Relaxed structures: Ti2V6C4AsP3

In Ti2V6C4AsP3, every V atom was replaced by Cr or Nb. Each began in the structure of Ti2V6C4AsP3, and the atoms and the lattice relaxed within its symmetry.

Ti2Cr6C4AsP3 (Cm), spin-polarized, relaxed in PBEsol:
{"group": "Cm", "cell": {"a": 22.483, "b": 3.013, "c": 5.252, "beta": 103.48}, "sites": [["As", "2a", 0.3239, 0, 0.3192], ["C", "2a", 0.1974, 0, 0.8656], ["C", "2a", 0.2054, 0.5, 0.3709], ["C", "2a", 0.4456, 0.5, 0.6125], ["C", "2a", 0.4488, 0, 0.1144], ["Cr", "2a", 0.1536, 0.5, 0.6348], ["Cr", "2a", 0.1549, 0, 0.1735], ["Cr", "2a", 0.241, 0.5, 0.0599], ["Cr", "2a", 0.2468, 0, 0.5953], ["Cr", "2a", 0.4024, 0, 0.7467], ["Cr", "2a", 0.4042, 0.5, 0.2262], ["P", "2a", 0.0818, 0, 0.4156], ["P", "2a", 0.0841, 0.5, 0.9138], ["P", "2a", 0.3245, 0.5, 0.834], ["Ti", "2a", 0.0005, 0.5, 0.5026], ["Ti", "2a", 0.0022, 0, 0.9986]]}

Ti2Nb6C4AsP3 (Cm), relaxed in PBEsol:
{"group": "Cm", "cell": {"a": 23.833, "b": 3.246, "c": 5.626, "beta": 103.65}, "sites": [["As", "2a", 0.3267, 0, 0.3256], ["C", "2a", 0.1986, 0, 0.865], ["C", "2a", 0.1998, 0.5, 0.3668], ["C", "2a", 0.4546, 0.5, 0.6215], ["C", "2a", 0.4556, 0, 0.1219], ["Nb", "2a", 0.1485, 0.5, 0.6477], ["Nb", "2a", 0.149, 0, 0.15], ["Nb", "2a", 0.2481, 0.5, 0.0764], ["Nb", "2a", 0.2493, 0, 0.5876], ["Nb", "2a", 0.4033, 0, 0.7416], ["Nb", "2a", 0.4045, 0.5, 0.2329], ["P", "2a", 0.0739, 0, 0.4071], ["P", "2a", 0.0742, 0.5, 0.9075], ["P", "2a", 0.3269, 0.5, 0.8282], ["Ti", "2a", 0.0018, 0.5, 0.5027], ["Ti", "2a", 0.0021, 0, 0.0011]]}

Ti2Cr6C4AsP3 (Cm), held on the lattice of Ti2V6C4AsP3, spin-polarized, relaxed in r2SCAN (doubtful):
{"group": "Cm", "cell": {"a": 22.809, "b": 3.103, "c": 5.378, "beta": 103.63}, "sites": [["As", "2a", 0.3242, 0, 0.3224], ["C", "2a", 0.2012, 0, 0.8695], ["C", "2a", 0.2029, 0.5, 0.3618], ["C", "2a", 0.4472, 0.5, 0.6141], ["C", "2a", 0.4485, 0, 0.1156], ["Cr", "2a", 0.152, 0.5, 0.6517], ["Cr", "2a", 0.1524, 0, 0.1563], ["Cr", "2a", 0.2448, 0.5, 0.0699], ["Cr", "2a", 0.2467, 0, 0.5836], ["Cr", "2a", 0.403, 0, 0.7428], ["Cr", "2a", 0.404, 0.5, 0.2309], ["P", "2a", 0.0811, 0, 0.4177], ["P", "2a", 0.0817, 0.5, 0.9184], ["P", "2a", 0.3235, 0.5, 0.8247], ["Ti", "2a", 0.0016, 0.5, 0.502], ["Ti", "2a", 0.002, 0, 0.0022]]}

Ti2Cr6C4AsP3 (Cm), held on the lattice of Ti2V6C4AsP3, spin-polarized, relaxed in PBEsol:
{"group": "Cm", "cell": {"a": 22.774, "b": 3.068, "c": 5.318, "beta": 103.5}, "sites": [["As", "2a", 0.3242, 0, 0.3196], ["C", "2a", 0.1984, 0, 0.8668], ["C", "2a", 0.2044, 0.5, 0.3706], ["C", "2a", 0.4458, 0.5, 0.6122], ["C", "2a", 0.4485, 0, 0.1141], ["Cr", "2a", 0.154, 0.5, 0.6386], ["Cr", "2a", 0.1548, 0, 0.1713], ["Cr", "2a", 0.2407, 0.5, 0.0626], ["Cr", "2a", 0.2456, 0, 0.5913], ["Cr", "2a", 0.4032, 0, 0.7466], ["Cr", "2a", 0.4045, 0.5, 0.2259], ["P", "2a", 0.0824, 0, 0.4172], ["P", "2a", 0.0841, 0.5, 0.9154], ["P", "2a", 0.3247, 0.5, 0.8308], ["Ti", "2a", 0.0017, 0, 0.9987], ["Ti", "2a", 0.5, 0, 0.5018]]}
